Computed properties of Ga4SbN4P (R3m)

Ga4SbN4P was derived from Ga4AlN4P (R3m; itself made from GaN by substitution) by replacing Al by Sb.

Structure relaxed by PBEsol in the program VASP. Relaxed separately: the machine-learned potential PET-OMAD-S.

Computing times, on virtual CPUs of a shared server
Method | k-points | One run
PBEsol (VASP) | 10×10×10 | 3.5 min on 4 CPUs
r2SCAN (VASP) | 10×10×10 | 7.2 min on 8 CPUs
PET-OMAD-S | n/a | under 1 s on 1 CPU
One run is the wall time to compute the 10-atom cell from scratch, at fixed geometry with those k-points, plus any analysis of its bands, orbitals and charges, which differs between methods.

An atom moved by 0.8 Å as the cell relaxed, so its bonds may not be those that it was built with. A machine-learned potential finds that this structure, once disturbed, distorts and gains at least 7 meV per atom. The density of states is a broadened average over interpolated bands, and can be 20% or more from the value at the Fermi level itself. The formation energy's elemental references include orthorhombic P.

Property | PBEsol | PET-OMAD-S
Formation energy (eV/atom) | −0.237 | −0.218
Volume per atom (Å³) | 14.30 | 14.24
Density of states at E_F (states/eV per atom) | 0.18 | n/a

It has no band gap in PBEsol.

At 0 K, PET-OMAD-S finds it unstable against strain.

The crystal is trigonal (R3m). Its primitive cell in POSCAR format:
Ga4SbN4P
1.0
1.6144 -2.7963 0
3.2289 0 0
-1.6144 0.9321 15.8364
N Sb P Ga
4 1 1 4
Direct
0.227 0.227 0.6809
0.8397 0.8397 0.5191
0.452 0.452 0.3561
0.0646 0.0646 0.1937
0.5857 0.5857 0.7572
0.6617 0.6617 0.9852
0.0236 0.0236 0.0707
0.1862 0.1862 0.5585
0.7986 0.7986 0.3959
0.411 0.411 0.2328